Relaxed structures: MoCr7

Biaxial strain was applied to MoCr7 in the (001) plane. Positive strain is tensile. The atoms and the rest of the lattice relaxed, so that the only stress is the imposed one.

MoCr7 (I4/mmm), relaxed in SCAN+rVV10 (VASP):
{"group": "I4/mmm", "cell": {"a": 4.041, "c": 11.451}, "sites": [["Cr", "2b", 0, 0, 0.5], ["Cr", "4e", 0, 0, 0.2513], ["Cr", "8g", 0, 0.5, 0.1285], ["Mo", "2a", 0, 0, 0]]}

MoCr7 (I4/mmm), -2% biaxial strain in the (001) plane, relaxed in r2SCAN (our DFT code):
{"group": "I4/mmm", "cell": {"a": 3.987, "c": 11.668}, "sites": [["Cr", "2b", 0, 0, 0.5], ["Cr", "4e", 0, 0, 0.2507], ["Cr", "8g", 0, 0.5, 0.1287], ["Mo", "2a", 0, 0, 0]]}

MoCr7 (I4/mmm), -2% biaxial strain in the (001) plane, relaxed in PBEsol (our DFT code):
{"group": "I4/mmm", "cell": {"a": 3.964, "c": 11.619}, "sites": [["Cr", "2b", 0, 0, 0.5], ["Cr", "4e", 0, 0, 0.2506], ["Cr", "8g", 0, 0.5, 0.1289], ["Mo", "2a", 0, 0, 0]]}

MoCr7 (I4/mmm), -2% biaxial strain in the (001) plane, relaxed in SCAN+rVV10 (VASP):
{"group": "I4/mmm", "cell": {"a": 3.96, "c": 11.598}, "sites": [["Cr", "2b", 0, 0, 0.5], ["Cr", "4e", 0, 0, 0.2507], ["Cr", "8g", 0, 0.5, 0.1292], ["Mo", "2a", 0, 0, 0]]}

MoCr7 (I4/mmm), -2% biaxial strain in the (001) plane, relaxed in HSE06 (our DFT code):
{"group": "I4/mmm", "cell": {"a": 3.965, "c": 11.569}, "sites": [["Cr", "2b", 0, 0, 0.5], ["Cr", "4e", 0, 0, 0.2504], ["Cr", "8g", 0, 0.5, 0.1288], ["Mo", "2a", 0, 0, 0]]}

MoCr7 (I4/mmm), -1% biaxial strain in the (001) plane, relaxed in r2SCAN (our DFT code):
{"group": "I4/mmm", "cell": {"a": 4.027, "c": 11.59}, "sites": [["Cr", "2b", 0, 0, 0.5], ["Cr", "4e", 0, 0, 0.2509], ["Cr", "8g", 0, 0.5, 0.1284], ["Mo", "2a", 0, 0, 0]]}

MoCr7 (I4/mmm), -1% biaxial strain in the (001) plane, relaxed in PBEsol (our DFT code):
{"group": "I4/mmm", "cell": {"a": 4.004, "c": 11.536}, "sites": [["Cr", "2b", 0, 0, 0.5], ["Cr", "4e", 0, 0, 0.2509], ["Cr", "8g", 0, 0.5, 0.1285], ["Mo", "2a", 0, 0, 0]]}

MoCr7 (I4/mmm), -1% biaxial strain in the (001) plane, relaxed in SCAN+rVV10 (VASP):
{"group": "I4/mmm", "cell": {"a": 4.0, "c": 11.52}, "sites": [["Cr", "2b", 0, 0, 0.5], ["Cr", "4e", 0, 0, 0.251], ["Cr", "8g", 0, 0.5, 0.1288], ["Mo", "2a", 0, 0, 0]]}

MoCr7 (I4/mmm), -1% biaxial strain in the (001) plane, relaxed in HSE06 (our DFT code):
{"group": "I4/mmm", "cell": {"a": 4.005, "c": 11.5}, "sites": [["Cr", "2b", 0, 0, 0.5], ["Cr", "4e", 0, 0, 0.2506], ["Cr", "8g", 0, 0.5, 0.1285], ["Mo", "2a", 0, 0, 0]]}

MoCr7 (I4/mmm), +1% biaxial strain in the (001) plane, relaxed in r2SCAN (our DFT code):
{"group": "I4/mmm", "cell": {"a": 4.109, "c": 11.455}, "sites": [["Cr", "2b", 0, 0, 0.5], ["Cr", "4e", 0, 0, 0.2513], ["Cr", "8g", 0, 0.5, 0.128], ["Mo", "2a", 0, 0, 0]]}

MoCr7 (I4/mmm), +1% biaxial strain in the (001) plane, relaxed in PBEsol (our DFT code):
{"group": "I4/mmm", "cell": {"a": 4.085, "c": 11.394}, "sites": [["Cr", "2b", 0, 0, 0.5], ["Cr", "4e", 0, 0, 0.2513], ["Cr", "8g", 0, 0.5, 0.128], ["Mo", "2a", 0, 0, 0]]}

MoCr7 (I4/mmm), +1% biaxial strain in the (001) plane, relaxed in SCAN+rVV10 (VASP):
{"group": "I4/mmm", "cell": {"a": 4.081, "c": 11.388}, "sites": [["Cr", "2b", 0, 0, 0.5], ["Cr", "4e", 0, 0, 0.2514], ["Cr", "8g", 0, 0.5, 0.1283], ["Mo", "2a", 0, 0, 0]]}

MoCr7 (I4/mmm), +1% biaxial strain in the (001) plane, relaxed in HSE06 (our DFT code):
{"group": "I4/mmm", "cell": {"a": 4.086, "c": 11.389}, "sites": [["Cr", "2b", 0, 0, 0.5], ["Cr", "4e", 0, 0, 0.2509], ["Cr", "8g", 0, 0.5, 0.1282], ["Mo", "2a", 0, 0, 0]]}

MoCr7 (I4/mmm), +2% biaxial strain in the (001) plane, relaxed in r2SCAN (our DFT code):
{"group": "I4/mmm", "cell": {"a": 4.149, "c": 11.395}, "sites": [["Cr", "2b", 0, 0, 0.5], ["Cr", "4e", 0, 0, 0.2515], ["Cr", "8g", 0, 0.5, 0.1278], ["Mo", "2a", 0, 0, 0]]}

MoCr7 (I4/mmm), +2% biaxial strain in the (001) plane, relaxed in PBEsol (our DFT code):
{"group": "I4/mmm", "cell": {"a": 4.126, "c": 11.329}, "sites": [["Cr", "2b", 0, 0, 0.5], ["Cr", "4e", 0, 0, 0.2515], ["Cr", "8g", 0, 0.5, 0.1278], ["Mo", "2a", 0, 0, 0]]}

MoCr7 (I4/mmm), +2% biaxial strain in the (001) plane, relaxed in SCAN+rVV10 (VASP):
{"group": "I4/mmm", "cell": {"a": 4.122, "c": 11.328}, "sites": [["Cr", "2b", 0, 0, 0.5], ["Cr", "4e", 0, 0, 0.2516], ["Cr", "8g", 0, 0.5, 0.1281], ["Mo", "2a", 0, 0, 0]]}

MoCr7 (I4/mmm), +2% biaxial strain in the (001) plane, relaxed in HSE06 (our DFT code):
{"group": "I4/mmm", "cell": {"a": 4.127, "c": 11.338}, "sites": [["Cr", "2b", 0, 0, 0.5], ["Cr", "4e", 0, 0, 0.2511], ["Cr", "8g", 0, 0.5, 0.1281], ["Mo", "2a", 0, 0, 0]]}

MoCr7 (I4/mmm), +2% biaxial strain in the (001) plane, other dimensions held, relaxed in r2SCAN (our DFT code):
{"group": "I4/mmm", "cell": {"a": 4.149, "c": 11.52}, "sites": [["Cr", "2b", 0, 0, 0.5], ["Cr", "4e", 0, 0, 0.2513], ["Cr", "8g", 0, 0.5, 0.1279], ["Mo", "2a", 0, 0, 0]]}

MoCr7 (I4/mmm), +2% biaxial strain in the (001) plane, other dimensions held, relaxed in PBEsol (our DFT code):
{"group": "I4/mmm", "cell": {"a": 4.126, "c": 11.462}, "sites": [["Cr", "2b", 0, 0, 0.5], ["Cr", "4e", 0, 0, 0.2513], ["Cr", "8g", 0, 0.5, 0.1279], ["Mo", "2a", 0, 0, 0]]}

MoCr7 (I4/mmm), +2% biaxial strain in the (001) plane, other dimensions held, relaxed in SCAN+rVV10 (VASP):
{"group": "I4/mmm", "cell": {"a": 4.122, "c": 11.451}, "sites": [["Cr", "2b", 0, 0, 0.5], ["Cr", "4e", 0, 0, 0.2515], ["Cr", "8g", 0, 0.5, 0.1282], ["Mo", "2a", 0, 0, 0]]}

MoCr7 (I4/mmm), +2% biaxial strain in the (001) plane, other dimensions held, relaxed in HSE06 (our DFT code):
{"group": "I4/mmm", "cell": {"a": 4.127, "c": 11.442}, "sites": [["Cr", "2b", 0, 0, 0.5], ["Cr", "4e", 0, 0, 0.2509], ["Cr", "8g", 0, 0.5, 0.1281], ["Mo", "2a", 0, 0, 0]]}
